Relaxed structures: Al3B2As5

Films of Al3B2As5 with (100) faces were cut to different thicknesses. Each has the bulk's composition, and bare surfaces. Indices refer to the conventional cell of the ordered crystal (Imm2). On the cubic axes of the simpler crystal in which B and Al aren't told apart, (100) is of the type {110}. The in-plane lattice was held at the bulk's, and all atoms relaxed.

Al3B2As5 (Imm2), relaxed in PBEsol (our DFT code):
{"group": "Imm2", "cell": {"a": 3.706, "b": 18.656, "c": 5.433}, "sites": [["Al", "2b", 0, 0.5, 0.0004], ["Al", "4d", 0, 0.3002, 0.9977], ["As", "2a", 0, 0, 0.788], ["As", "4d", 0, 0.1855, 0.7782], ["As", "4d", 0, 0.4001, 0.7072], ["B", "4d", 0, 0.0939, 0.9977]]}

Al3B2As5 (Imm2), relaxed in GAM (VASP):
{"group": "Imm2", "cell": {"a": 3.757, "b": 18.877, "c": 5.489}, "sites": [["Al", "2a", 0, 0, 0.0001], ["Al", "4d", 0, 0.199, 0.9998], ["As", "2b", 0, 0.5, 0.7871], ["As", "4d", 0, 0.0996, 0.7069], ["As", "4d", 0, 0.3139, 0.7785], ["B", "4d", 0, 0.4057, 0.9963]]}

The (100) surface of Al3B2As5 (Imm2), 3.7 Å film, relaxed in HSE06 (our DFT code):
20
Lattice="5.4356 0 0 0 18.6864 0 0 0 14.853" pbc="T T F"
As 4.128 1.989 6.083
As 4.128 16.698 6.083
As 3.681 6.002 6.43
As 3.681 12.684 6.43
Al 3.01 0 6.819
As 3.686 9.343 6.78
Al 2.941 3.804 7.16
Al 2.941 14.883 7.16
B 0.17 1.755 7.397
B 0.17 16.931 7.397
B 2.888 7.588 7.456
B 2.888 11.099 7.456
Al 0.224 5.54 7.693
Al 0.224 13.147 7.693
Al 0.292 9.343 8.034
As 0.968 0 8.073
As 0.963 3.341 8.423
As 0.963 15.346 8.423
As 1.41 7.354 8.77
As 1.41 11.332 8.77

The (100) surface of Al3B2As5 (Imm2), 3.7 Å film, relaxed in PBEsol (our DFT code):
20
Lattice="5.4332 0 0 0 18.6561 0 0 0 14.853" pbc="T T F"
As 4.126 1.993 6.079
As 4.126 16.663 6.079
As 3.663 6 6.421
As 3.663 12.656 6.421
Al 3.021 0 6.837
As 3.68 9.328 6.778
Al 2.951 3.801 7.194
Al 2.951 14.855 7.194
B 0.171 1.749 7.393
B 0.171 16.907 7.393
B 2.887 7.579 7.459
B 2.887 11.077 7.459
Al 0.235 5.527 7.659
Al 0.235 13.129 7.659
Al 0.305 9.328 8.016
As 0.964 0 8.075
As 0.947 3.328 8.432
As 0.947 15.328 8.432
As 1.409 7.335 8.774
As 1.409 11.321 8.774

The (100) surface of Al3B2As5 (Imm2), 3.7 Å film, relaxed in r2SCAN (our DFT code):
20
Lattice="5.4372 0 0 0 18.7079 0 0 0 14.853" pbc="T T F"
As 4.124 1.989 6.092
As 4.124 16.718 6.092
As 3.689 6.006 6.434
As 3.689 12.702 6.434
Al 3.008 0 6.816
As 3.691 9.354 6.782
Al 2.94 3.811 7.153
Al 2.94 14.897 7.153
B 0.171 1.757 7.401
B 0.171 16.951 7.401
B 2.889 7.597 7.452
B 2.889 11.111 7.452
Al 0.222 5.543 7.7
Al 0.222 13.165 7.7
Al 0.289 9.354 8.037
As 0.973 0 8.071
As 0.97 3.348 8.419
As 0.97 15.36 8.419
As 1.405 7.365 8.761
As 1.405 11.343 8.761

The (100) surface of Al3B2As5 (Imm2), 3.7 Å film, relaxed in GAM (VASP):
20
Lattice="5.4891 0 0 0 18.8766 0 0 0 14.853" pbc="T T F"
As 4.177 2.02 6.115
As 4.177 16.857 6.115
As 3.725 6.089 6.395
As 3.725 12.788 6.395
Al 3.035 0 6.799
As 3.726 9.438 6.779
Al 2.954 3.884 7.153
Al 2.954 14.993 7.153
B 0.172 1.765 7.422
B 2.916 7.673 7.431
B 2.916 11.203 7.431
B 0.172 17.112 7.422
Al 0.21 5.554 7.7
Al 0.21 13.322 7.7
As 0.982 0 8.074
Al 0.291 9.438 8.054
As 0.981 3.349 8.458
As 0.981 15.527 8.458
As 1.432 7.418 8.738
As 1.432 11.458 8.738

The (100) surface of Al3B2As5 (Imm2), 5.6 Å film, relaxed in HSE06 (our DFT code):
30
Lattice="5.4356 0 0 0 18.6864 0 0 0 16.7059" pbc="T T F"
As 3.915 6.004 6.205
As 3.915 12.682 6.205
As 3.816 9.343 6.297
As 4.337 1.931 6.405
As 4.337 16.755 6.405
Al 2.926 0 6.773
Al 2.914 3.862 6.808
Al 2.914 14.824 6.808
B 2.934 7.621 6.947
B 2.934 11.065 6.947
As 0.998 0 8.353
B 5.261 1.787 8.353
As 1.014 3.547 8.353
Al 5.168 5.668 8.353
As 1.443 7.465 8.353
Al 5.265 9.343 8.353
As 1.443 11.221 8.353
Al 5.168 13.018 8.353
As 1.014 15.14 8.353
B 5.261 16.9 8.353
B 2.934 7.621 9.759
B 2.934 11.065 9.759
Al 2.926 0 9.933
Al 2.914 3.862 9.898
Al 2.914 14.824 9.898
As 4.337 1.931 10.301
As 4.337 16.755 10.301
As 3.816 9.343 10.409
As 3.915 6.004 10.501
As 3.915 12.682 10.501

The (100) surface of Al3B2As5 (Imm2), 5.6 Å film, relaxed in PBEsol (our DFT code):
30
Lattice="5.4332 0 0 0 18.6561 0 0 0 16.7059" pbc="T T F"
As 3.899 6.006 6.183
As 3.899 12.65 6.183
As 3.825 9.328 6.298
As 4.363 1.929 6.403
As 4.363 16.727 6.403
Al 2.934 0 6.782
Al 2.929 3.865 6.835
Al 2.929 14.791 6.835
B 2.948 7.617 6.983
B 2.948 11.039 6.983
As 0.997 0 8.353
B 5.235 1.778 8.353
As 1.005 3.546 8.353
Al 5.112 5.669 8.353
As 1.443 7.457 8.353
Al 5.21 9.328 8.353
As 1.443 11.199 8.353
Al 5.112 12.987 8.353
As 1.005 15.11 8.353
B 5.235 16.878 8.353
B 2.948 7.617 9.723
B 2.948 11.039 9.723
Al 2.934 0 9.924
Al 2.929 3.865 9.871
Al 2.929 14.791 9.871
As 4.363 1.929 10.303
As 4.363 16.727 10.303
As 3.825 9.328 10.408
As 3.899 6.006 10.523
As 3.899 12.65 10.523

The (100) surface of Al3B2As5 (Imm2), 5.6 Å film, relaxed in r2SCAN (our DFT code):
30
Lattice="5.4372 0 0 0 18.7079 0 0 0 16.7059" pbc="T T F"
As 3.914 6.006 6.207
As 3.914 12.702 6.207
As 3.82 9.354 6.301
As 4.331 1.933 6.398
As 4.331 16.775 6.398
Al 2.925 0 6.76
Al 2.915 3.865 6.801
Al 2.915 14.843 6.801
B 2.935 7.629 6.941
B 2.935 11.079 6.941
As 1.007 0 8.353
B 5.262 1.79 8.353
As 1.023 3.555 8.353
Al 5.173 5.669 8.353
As 1.443 7.474 8.353
Al 5.273 9.354 8.353
As 1.443 11.234 8.353
Al 5.173 13.039 8.353
As 1.023 15.153 8.353
B 5.262 16.918 8.353
B 2.935 7.629 9.765
B 2.935 11.079 9.765
Al 2.925 0 9.946
Al 2.915 3.865 9.904
Al 2.915 14.843 9.904
As 4.331 1.933 10.308
As 4.331 16.775 10.308
As 3.82 9.354 10.405
As 3.914 6.006 10.499
As 3.914 12.702 10.499

The (100) surface of Al3B2As5 (Imm2), 5.6 Å film, relaxed in GAM (VASP):
30
Lattice="5.4891 0 0 0 18.8766 0 0 0 16.7059" pbc="T T F"
As 3.884 6.145 6.151
As 3.884 12.731 6.151
As 3.701 9.438 6.291
As 4.481 1.972 6.437
As 4.481 16.904 6.437
Al 3.072 0 6.745
Al 3.096 3.961 6.936
Al 3.096 14.915 6.936
B 2.857 7.707 6.96
B 2.857 11.17 6.96
As 1.107 0 8.353
B 5.419 1.772 8.353
As 1.046 3.576 8.353
Al 5.084 5.648 8.353
As 1.353 7.518 8.353
Al 5.194 9.438 8.353
As 1.353 11.359 8.353
Al 5.084 13.229 8.353
As 1.046 15.301 8.353
B 5.419 17.105 8.353
B 2.857 7.707 9.746
B 2.857 11.17 9.746
Al 3.096 3.961 9.769
Al 3.096 14.915 9.769
Al 3.072 0 9.961
As 4.481 1.972 10.269
As 4.481 16.904 10.269
As 3.701 9.438 10.415
As 3.884 6.145 10.555
As 3.884 12.731 10.555

The (100) surface of Al3B2As5 (Imm2), 7.4 Å film, relaxed in HSE06 (our DFT code):
40
Lattice="5.4356 0 0 0 18.6864 0 0 0 18.5589" pbc="T T F"
As 4.362 1.943 6.306
As 3.904 6.054 6.259
As 3.904 12.632 6.259
As 4.362 16.743 6.306
As 3.79 9.343 6.462
Al 2.997 0 6.73
Al 2.997 3.865 6.853
Al 2.997 14.822 6.853
B 2.945 7.614 7.145
B 2.945 11.072 7.145
As 1.057 0 8.183
B 5.346 1.777 8.18
B 5.346 16.909 8.18
As 1.078 3.522 8.265
Al 5.266 5.649 8.28
Al 5.266 13.037 8.28
As 1.078 15.165 8.265
Al 5.331 9.343 8.405
As 1.488 7.464 8.565
As 1.488 11.222 8.565
As 4.206 1.879 9.994
As 4.206 16.807 9.994
Al 2.613 0 10.154
Al 2.549 3.694 10.279
As 3.796 5.821 10.294
As 3.796 12.865 10.294
Al 2.549 14.993 10.279
B 2.628 7.566 10.379
As 3.775 9.343 10.376
B 2.628 11.121 10.379
B 0.227 1.729 11.414
B 0.227 16.957 11.414
Al 0.279 5.478 11.706
Al 0.279 13.208 11.706
Al 0.279 9.343 11.829
As 1.072 0 12.097
As 1.186 3.289 12.3
As 1.644 7.4 12.253
As 1.644 11.286 12.253
As 1.186 15.397 12.3

The (100) surface of Al3B2As5 (Imm2), 7.4 Å film, relaxed in PBEsol (our DFT code):
40
Lattice="5.4332 0 0 0 18.6561 0 0 0 18.5589" pbc="T T F"
As 4.373 1.94 6.307
As 3.905 6.059 6.256
As 3.905 12.598 6.256
As 4.373 16.716 6.307
As 3.787 9.328 6.473
Al 3.001 0 6.753
Al 3.018 3.865 6.892
Al 3.018 14.791 6.892
B 2.948 7.601 7.159
B 2.948 11.055 7.159
As 1.047 0 8.185
B 5.335 1.766 8.179
B 5.335 16.89 8.179
As 1.061 3.51 8.256
Al 5.248 5.64 8.291
Al 5.248 13.016 8.291
As 1.061 15.146 8.256
Al 5.326 9.328 8.412
As 1.489 7.447 8.569
As 1.489 11.209 8.569
As 4.206 1.881 9.99
As 4.206 16.775 9.99
Al 2.61 0 10.147
Al 2.532 3.688 10.268
As 3.777 5.818 10.303
As 3.777 12.838 10.303
Al 2.532 14.968 10.268
B 2.618 7.562 10.38
As 3.763 9.328 10.373
B 2.618 11.094 10.38
B 0.232 1.727 11.4
B 0.232 16.929 11.4
Al 0.301 5.463 11.667
Al 0.301 13.193 11.667
Al 0.284 9.328 11.806
As 1.071 0 12.086
As 1.188 3.27 12.303
As 1.656 7.388 12.252
As 1.656 11.268 12.252
As 1.188 15.387 12.303

The (100) surface of Al3B2As5 (Imm2), 7.4 Å film, relaxed in r2SCAN (our DFT code):
40
Lattice="5.4372 0 0 0 18.7079 0 0 0 18.5589" pbc="T T F"
As 4.357 1.944 6.306
As 3.904 6.053 6.259
As 3.904 12.655 6.259
As 4.357 16.763 6.306
As 3.793 9.354 6.463
Al 2.995 0 6.719
Al 2.991 3.867 6.836
Al 2.991 14.841 6.836
B 2.943 7.621 7.133
B 2.943 11.087 7.133
As 1.066 0 8.186
B 5.349 1.782 8.182
B 5.349 16.926 8.182
As 1.087 3.531 8.266
Al 5.272 5.652 8.274
Al 5.272 13.056 8.274
As 1.087 15.177 8.266
Al 5.338 9.354 8.397
As 1.483 7.472 8.55
As 1.483 11.236 8.55
As 4.201 1.882 10.009
As 4.201 16.826 10.009
Al 2.619 0 10.161
Al 2.553 3.702 10.285
As 3.806 5.823 10.293
As 3.806 12.885 10.293
Al 2.553 15.006 10.285
B 2.631 7.572 10.377
As 3.784 9.354 10.373
B 2.631 11.136 10.377
B 0.224 1.733 11.426
B 0.224 16.975 11.426
Al 0.272 5.487 11.723
Al 0.272 13.221 11.723
Al 0.277 9.354 11.84
As 1.075 0 12.096
As 1.186 3.301 12.3
As 1.639 7.409 12.253
As 1.639 11.298 12.253
As 1.186 15.407 12.3

The (100) surface of Al3B2As5 (Imm2), 7.4 Å film, relaxed in GAM (VASP):
40
Lattice="5.4891 0 0 0 18.8766 0 0 0 18.5589" pbc="T T F"
As 3.923 6.142 6.184
As 3.923 12.735 6.184
As 4.423 1.959 6.317
As 4.423 16.918 6.317
As 3.807 9.438 6.428
Al 3.007 0 6.686
Al 3.04 3.917 6.822
Al 3.04 14.959 6.822
B 2.957 7.696 7.092
B 2.957 11.181 7.092
As 1.067 0 8.197
B 5.408 1.796 8.195
Al 5.302 5.687 8.239
Al 5.302 13.19 8.239
B 5.408 17.081 8.195
As 1.097 3.55 8.259
As 1.097 15.326 8.259
Al 5.41 9.438 8.377
As 1.512 7.531 8.531
As 1.512 11.346 8.531
As 4.257 1.907 10.028
As 4.257 16.969 10.028
Al 2.665 0 10.182
Al 2.557 3.752 10.32
As 3.841 5.888 10.3
As 3.841 12.989 10.3
Al 2.557 15.125 10.32
B 2.663 7.642 10.364
As 3.812 9.438 10.362
B 2.663 11.234 10.364
B 0.213 1.743 11.467
B 0.213 17.134 11.467
Al 0.295 5.521 11.737
Al 0.295 13.356 11.737
Al 0.262 9.438 11.873
As 1.062 0 12.13
As 1.679 7.48 12.242
As 1.679 11.397 12.242
As 1.178 3.296 12.375
As 1.178 15.58 12.375
